Tetragonal Sc4RuCo from first principles

The starting structure is a calculated one from the Alexandria database (agm005802663).

Method
The geometry is from PBEsol (VASP, 450 eV cutoff) under symmetry constraints. Single-point runs followed with r2SCAN (VASP) and mTASK (VASP). Values from the machine-learned potential SevenNet-0 follow a separate relaxation.

Computing times, on virtual CPUs of a shared Intel Xeon server
Method | k-points | One run
PBEsol (VASP) | 11×11×3 | not given
r2SCAN (VASP) | 11×11×3 | not given
mTASK (VASP) | 11×11×3 | not given
SevenNet-0 | n/a | under 1 s on 1 CPU
PBEsol+DMFT (w2dynamics) | 12×12×4 | 11 min on 8 CPUs
One run is the wall time to compute the 6-atom cell from scratch, at fixed geometry with those k-points, plus any analysis of its bands, orbitals and charges, which differs between methods. DMFT's k-points and times are for primitive cells, which can have fewer atoms, and one run covers its bands and all the iterations of its loop.

mTASK is a more strongly nonlocal form of the meta-GGA TASK, made for the gaps of low-dimensional materials. The density of states is a broadened average over interpolated bands, and can be 20% or more from the value at the Fermi level itself. Bulk Sc4RuCo was computed with parallel spins. At its relaxed geometry under PBEsol, the lower of two antiparallel starts ends within 15 meV per magnetic atom, so the true order is left open.

Structure
Tetragonal, P4/mmm (No. 123), with a = 3.148 Å, c = 11.405 Å
Sc 2g (0, 0, 0.3657), 2h (1/2, 1/2, 0.1296)
Co 1a (0, 0, 0)
Ru 1d (1/2, 1/2, 1/2)

Properties
Property | Method and value
Formation energy (eV/atom) | PBEsol gives −0.335, SevenNet-0 gives −0.402
Spin moment per atom (μB) | PBEsol gives 0.10, r2SCAN gives 0.16, mTASK gives 0.16
Volume per atom (Å³) | PBEsol gives 18.84, SevenNet-0 gives 19.69
Bulk modulus (GPa) | SevenNet-0 gives 68
Density of states at E_F (states/eV per atom) | PBEsol gives 0.71, r2SCAN gives 0.41, mTASK gives 0.30

It has no band gap in PBEsol, and the states at the Fermi level are mainly Sc d and Co d. Dynamical mean-field theory (PBEsol+DMFT in w2dynamics; U = 7.3 eV and J = 0.88 eV on Co d; U = 4.7 eV and J = 0.62 eV on Ru d) describes the paramagnet at 600 K. Such results depend on U and J. The paramagnet is a Fermi liquid. It has a mass enhancement of 1.3 and no large unscreened d moment.

Stability
At 0 K, SevenNet-0 finds it unstable, with imaginary vibration in a supercell of 24 atoms (down to 54i cm⁻¹).